Relaxed structures: C9H4BrN3S2

In C9H4BrN3S2, every Br atom was replaced by Cl or I. Each began in the structure of C9H4BrN3S2, and the atoms and the lattice relaxed within its symmetry.

C9H4BrN3S2 (P21/c), relaxed in HSE06+D3 (VASP):
{"group": "P2_1/c", "cell": {"a": 4.626, "b": 20.859, "c": 10.73, "beta": 93.23}, "sites": [["Br", "4e", 0.3406, 0.1026, 0.286], ["C", "4e", 0.0757, 0.2125, 0.7748], ["C", "4e", 0.0788, 0.1609, 0.6948], ["C", "4e", 0.1109, 0.7383, 0.2703], ["C", "4e", 0.2281, 0.1002, 0.7065], ["C", "4e", 0.2437, 0.7472, 0.8841], ["C", "4e", 0.2879, 0.5021, 0.1234], ["C", "4e", 0.4237, 0.5239, 0.6939], ["C", "4e", 0.4393, 0.0854, 0.8047], ["C", "4e", 0.4943, 0.5208, 0.2124], ["H", "4e", 0.1501, 0.6944, 0.2206], ["H", "4e", 0.2006, 0.214, 0.8628], ["H", "4e", 0.2132, 0.5346, 0.0496], ["H", "4e", 0.3967, 0.724, 0.4394], ["N", "4e", 0.1621, 0.0563, 0.621], ["N", "4e", 0.2287, 0.5164, 0.5983], ["N", "4e", 0.4651, 0.622, 0.5991], ["S", "4e", 0.1458, 0.6741, 0.9357], ["S", "4e", 0.2285, 0.5815, 0.5204]]}

C9H4BrN3S2 (P21/c), relaxed in rVV10 (our DFT code):
{"group": "P2_1/c", "cell": {"a": 4.49, "b": 20.797, "c": 10.469, "beta": 91.06}, "sites": [["Br", "4e", 0.33, 0.1059, 0.2874], ["C", "4e", 0.0709, 0.2145, 0.7762], ["C", "4e", 0.0774, 0.1619, 0.6944], ["C", "4e", 0.1172, 0.7356, 0.2697], ["C", "4e", 0.2266, 0.1005, 0.7062], ["C", "4e", 0.2495, 0.7497, 0.3865], ["C", "4e", 0.2862, 0.5036, 0.121], ["C", "4e", 0.4192, 0.5228, 0.6933], ["C", "4e", 0.4403, 0.0854, 0.8062], ["C", "4e", 0.4969, 0.5221, 0.2114], ["H", "4e", 0.1599, 0.6912, 0.2182], ["H", "4e", 0.194, 0.2159, 0.8665], ["H", "4e", 0.2093, 0.5367, 0.0465], ["H", "4e", 0.4024, 0.7202, 0.4429], ["N", "4e", 0.1582, 0.0558, 0.6185], ["N", "4e", 0.2203, 0.5143, 0.5969], ["N", "4e", 0.4662, 0.6229, 0.5956], ["S", "4e", 0.1491, 0.6754, 0.9409], ["S", "4e", 0.22, 0.5812, 0.5137]]}

C9H4BrN3S2 (P21/c), relaxed in r2SCAN+D3(BJ) (our DFT code):
{"group": "P2_1/c", "cell": {"a": 4.514, "b": 20.798, "c": 10.488, "beta": 91.24}, "sites": [["Br", "4e", 0.3332, 0.1041, 0.2864], ["C", "4e", 0.0724, 0.2135, 0.7764], ["C", "4e", 0.077, 0.1611, 0.6957], ["C", "4e", 0.1141, 0.7369, 0.2694], ["C", "4e", 0.226, 0.1, 0.7075], ["C", "4e", 0.2467, 0.7485, 0.8849], ["C", "4e", 0.2867, 0.5031, 0.1229], ["C", "4e", 0.4215, 0.5232, 0.6928], ["C", "4e", 0.4384, 0.0853, 0.8065], ["C", "4e", 0.4961, 0.5216, 0.2126], ["H", "4e", 0.1545, 0.6926, 0.2192], ["H", "4e", 0.1961, 0.2152, 0.8656], ["H", "4e", 0.2119, 0.536, 0.0488], ["H", "4e", 0.399, 0.7224, 0.4409], ["N", "4e", 0.1595, 0.0556, 0.6207], ["N", "4e", 0.2241, 0.5154, 0.597], ["N", "4e", 0.4678, 0.6224, 0.5962], ["S", "4e", 0.1482, 0.6741, 0.9377], ["S", "4e", 0.2252, 0.5815, 0.5162]]}

C9H4ClN3S2 (P21/c), relaxed in rVV10 (our DFT code):
{"group": "P2_1/c", "cell": {"a": 4.485, "b": 20.448, "c": 10.403, "beta": 90.39}, "sites": [["C", "4e", 0.0814, 0.2176, 0.7701], ["C", "4e", 0.083, 0.163, 0.6909], ["C", "4e", 0.1067, 0.7319, 0.2768], ["C", "4e", 0.2301, 0.1004, 0.7041], ["C", "4e", 0.2442, 0.7479, 0.3917], ["C", "4e", 0.2861, 0.5063, 0.1214], ["C", "4e", 0.4179, 0.5215, 0.6942], ["C", "4e", 0.4433, 0.0853, 0.8041], ["C", "4e", 0.4971, 0.5249, 0.2115], ["Cl", "4e", 0.3469, 0.1027, 0.2875], ["H", "4e", 0.1441, 0.6858, 0.2274], ["H", "4e", 0.2082, 0.5404, 0.0478], ["H", "4e", 0.2084, 0.2203, 0.8593], ["H", "4e", 0.3993, 0.7187, 0.4482], ["N", "4e", 0.1601, 0.0542, 0.6177], ["N", "4e", 0.2194, 0.5132, 0.5978], ["N", "4e", 0.4622, 0.6239, 0.5986], ["S", "4e", 0.1475, 0.6751, 0.9435], ["S", "4e", 0.2169, 0.5819, 0.5161]]}

C9H4ClN3S2 (P21/c), relaxed in r2SCAN+D3(BJ) (our DFT code):
{"group": "P2_1/c", "cell": {"a": 4.515, "b": 20.456, "c": 10.4, "beta": 90.5}, "sites": [["C", "4e", 0.0828, 0.1621, 0.6923], ["C", "4e", 0.0834, 0.2167, 0.7706], ["C", "4e", 0.1028, 0.7332, 0.2762], ["C", "4e", 0.2295, 0.1, 0.7055], ["C", "4e", 0.2407, 0.7496, 0.3899], ["C", "4e", 0.2866, 0.5057, 0.1232], ["C", "4e", 0.4203, 0.522, 0.6937], ["C", "4e", 0.4413, 0.0852, 0.8046], ["C", "4e", 0.4961, 0.5242, 0.2126], ["Cl", "4e", 0.3495, 0.101, 0.2867], ["H", "4e", 0.138, 0.6872, 0.228], ["H", "4e", 0.2108, 0.5396, 0.0498], ["H", "4e", 0.2109, 0.2196, 0.8587], ["H", "4e", 0.395, 0.7208, 0.446], ["N", "4e", 0.1613, 0.0542, 0.6198], ["N", "4e", 0.2233, 0.5144, 0.598], ["N", "4e", 0.4639, 0.6236, 0.5989], ["S", "4e", 0.1465, 0.6739, 0.9402], ["S", "4e", 0.2225, 0.5822, 0.5183]]}

C9H4IN3S2 (P21/c), relaxed in rVV10 (our DFT code) (doubtful: it relaxed to a cell whose proportions differ from the given one's by over 8%):
{"group": "P2_1/c", "cell": {"a": 4.541, "b": 21.398, "c": 10.54, "beta": 91.61}, "sites": [["C", "4e", 0.0698, 0.2087, 0.7873], ["C", "4e", 0.0773, 0.1593, 0.702], ["C", "4e", 0.1178, 0.7422, 0.2549], ["C", "4e", 0.2262, 0.0996, 0.71], ["C", "4e", 0.2484, 0.7463, 0.8725], ["C", "4e", 0.2848, 0.5007, 0.1214], ["C", "4e", 0.4211, 0.5234, 0.6931], ["C", "4e", 0.4404, 0.0842, 0.8086], ["C", "4e", 0.4945, 0.5197, 0.2108], ["H", "4e", 0.163, 0.7006, 0.1999], ["H", "4e", 0.1918, 0.2083, 0.8774], ["H", "4e", 0.2082, 0.5321, 0.0457], ["H", "4e", 0.3996, 0.7239, 0.4266], ["I", "4e", 0.319, 0.1099, 0.2887], ["N", "4e", 0.1574, 0.057, 0.6209], ["N", "4e", 0.2224, 0.5145, 0.5973], ["N", "4e", 0.4651, 0.62, 0.5928], ["S", "4e", 0.1484, 0.6747, 0.9318], ["S", "4e", 0.2203, 0.5789, 0.5127]]}

C9H4IN3S2 (P21/c), relaxed in r2SCAN+D3(BJ) (our DFT code):
{"group": "P2_1/c", "cell": {"a": 4.656, "b": 21.147, "c": 10.531, "beta": 91.95}, "sites": [["C", "4e", 0.0616, 0.2065, 0.7935], ["C", "4e", 0.0682, 0.1568, 0.7086], ["C", "4e", 0.1282, 0.7451, 0.247], ["C", "4e", 0.2211, 0.0976, 0.7149], ["C", "4e", 0.261, 0.7422, 0.8627], ["C", "4e", 0.2892, 0.5019, 0.1239], ["C", "4e", 0.4234, 0.5228, 0.6918], ["C", "4e", 0.4339, 0.0829, 0.8117], ["C", "4e", 0.4978, 0.5206, 0.2118], ["H", "4e", 0.1714, 0.7031, 0.1927], ["H", "4e", 0.1859, 0.2069, 0.8819], ["H", "4e", 0.2174, 0.5333, 0.0478], ["H", "4e", 0.4145, 0.7287, 0.4152], ["I", "4e", 0.313, 0.1097, 0.2905], ["N", "4e", 0.1583, 0.055, 0.6256], ["N", "4e", 0.2265, 0.515, 0.5973], ["N", "4e", 0.4748, 0.6188, 0.59], ["S", "4e", 0.1596, 0.6709, 0.9218], ["S", "4e", 0.2311, 0.5789, 0.5135]]}
